Computed properties of BaGe2Br6 (C2/m)

This crystal was modelled from PbGe2Br6 (C2/m) by replacing Pb by Ba.

How was it computed?
r2SCAN+rVV10: meta-GGA DFT (our DFT code), gave the structure
G0W0@HSE06: many-body GW (VASP), at the r2SCAN+rVV10 geometry
rVV10: plane-wave DFT (our DFT code), relaxed for itself

Computing times, on virtual CPUs of a shared AMD EPYC server
Method | k-points | One run
r2SCAN+rVV10 (our DFT code) | 6×3×6 | 69 s on 1 CPU
r2SCAN+rVV10 (VASP) | 6×3×6 | not given
rVV10 (our DFT code) | 6×3×6 | 45 s on 1 CPU
rSCAN (VASP) | 6×3×6 | not given
HSE06 (our DFT code) | 4×2×4 | 39 s on 2 CPUs
DD-RSH-CAM (our DFT code) | 4×2×4 | 66 s on 2 CPUs
G0W0@HSE06 (VASP) | 3×2×3 | not given
evGW0@r2SCAN (VASP) | 3×2×3 | not given
One run is the wall time to compute the 9-atom cell from scratch, at fixed geometry with those k-points, plus any analysis of its bands, orbitals and charges, which differs between methods. One run of DD-RSH-CAM (our DFT code) leaves out the run for its permittivity.

A machine-learned potential finds that this structure, once disturbed, distorts and gains at least 19 meV per atom. The G0W0@HSE06 gap is rough, as its basis and k-mesh aren't fully converged. The formation energy's elemental references include the Br2 molecule.

Where are the atoms?
{"space_group": "C2/m (No. 12)", "abc_angstrom": [17.024, 4.275, 8.254], "angles": [90, 95.22, 90], "sites": [["Ge", "4i", 0.3272, 0, 0.6486], ["Br", "4i", 0.1855, 0, 0.129], ["Br", "4i", 0.1645, 0, 0.5841], ["Br", "4i", 0.5082, 0, 0.2813], ["Ba", "2a", 0, 0, 0]]}

What does the calculation predict?
Property | Method and value
Band gap (eV) | r2SCAN+rVV10 gives 2.55, G0W0@HSE06 gives 3.84, rVV10 gives 2.22
Formation energy (eV/atom) | r2SCAN+rVV10 gives −1.344, rVV10 gives −1.370
Volume per atom (Å³) | r2SCAN+rVV10 gives 33.24, rVV10 gives 33.76
Harmonic-mean electron mass (m_e) | r2SCAN+rVV10 gives 0.554, rVV10 gives 0.525

In r2SCAN+rVV10 the gap is indirect; the valence edge is mainly Br p and Ge s; the conduction edge is mainly Ge p. The self-consistent evGW0@r2SCAN in the program VASP gives a band gap of 3.83 eV.

What is known of its stability?
At 0 K, r2SCAN+rVV10 finds it unstable, with imaginary vibration at the zone centre (down to 72i cm⁻¹).